Relaxed structures: SnSiGe2

One point defect at a time was put into SnSiGe2: Si vacancy; Si-on-Ge antisite (next to 2 Ge and 2 Si); Li interstitial. The perfect cell has 32 atoms. Its lattice was held, and the atoms relaxed.

A neutral Si vacancy in SnSiGe2 (Pmm2), 32-atom cell, relaxed in PBEsol (VASP):
{"group": "Fmm2", "cell": {"a": 16.385, "b": 16.579, "c": 11.692}, "sites": [["Ge", "8d", 0.1193, 0, 0.1463], ["Ge", "8d", 0.1232, 0, 0.6266], ["Ge", "16e", 0.1206, 0.1227, 0.505], ["Ge", "16e", 0.1236, 0.2498, 0.1244], ["Ge", "16e", 0.1251, 0.1216, 0.0156], ["Si", "4a", 0, 0, 0.7435], ["Si", "8b", 0.25, 0.25, 0.2402], ["Si", "8c", 0, 0.2418, 0.242], ["Si", "8d", 0.2477, 0, 0.7394], ["Sn", "8c", 0, 0.0997, 0.353], ["Sn", "8c", 0, 0.1289, 0.8753], ["Sn", "16e", 0.2499, 0.1239, 0.3725]]}

A neutral Si-on-Ge antisite (next to 2 Ge and 2 Si) in SnSiGe2 (Pmm2), 32-atom cell, relaxed in PBEsol (VASP):
{"group": "Fmm2", "cell": {"a": 16.385, "b": 16.579, "c": 11.692}, "sites": [["Ge", "4a", 0, 0, 0.7522], ["Ge", "8b", 0.25, 0.25, 0.2522], ["Ge", "8c", 0, 0.1227, 0.1368], ["Ge", "8c", 0, 0.1255, 0.6348], ["Ge", "8c", 0, 0.2492, 0.2523], ["Ge", "8d", 0.2492, 0, 0.252], ["Ge", "16e", 0.2499, 0.1249, 0.6342], ["Si", "4a", 0, 0, 0.252], ["Si", "8d", 0.1227, 0, 0.3642], ["Si", "8d", 0.1254, 0, 0.8662], ["Si", "16e", 0.1249, 0.2499, 0.8666], ["Sn", "16e", 0.1246, 0.1247, 0.9975], ["Sn", "16e", 0.1246, 0.1246, 0.4964]]}

A neutral Li interstitial in SnSiGe2 (Pmm2), 32-atom cell, relaxed in PBEsol (VASP):
{"group": "Fmm2", "cell": {"a": 16.385, "b": 16.579, "c": 11.692}, "sites": [["Ge", "4a", 0, 0, 0.2518], ["Ge", "4a", 0, 0, 0.7523], ["Ge", "8b", 0.25, 0.25, 0.252], ["Ge", "8c", 0, 0.1246, 0.1343], ["Ge", "8c", 0, 0.1282, 0.6366], ["Ge", "8c", 0, 0.2475, 0.254], ["Ge", "8d", 0.2482, 0, 0.7506], ["Ge", "16e", 0.2491, 0.1253, 0.1352], ["Li", "4a", 0, 0, 0.5042], ["Si", "8d", 0.1246, 0, 0.8662], ["Si", "8d", 0.1273, 0, 0.3647], ["Si", "16e", 0.1253, 0.2492, 0.8657], ["Sn", "16e", 0.1248, 0.1247, 0.9966], ["Sn", "16e", 0.1268, 0.1266, 0.4966]]}
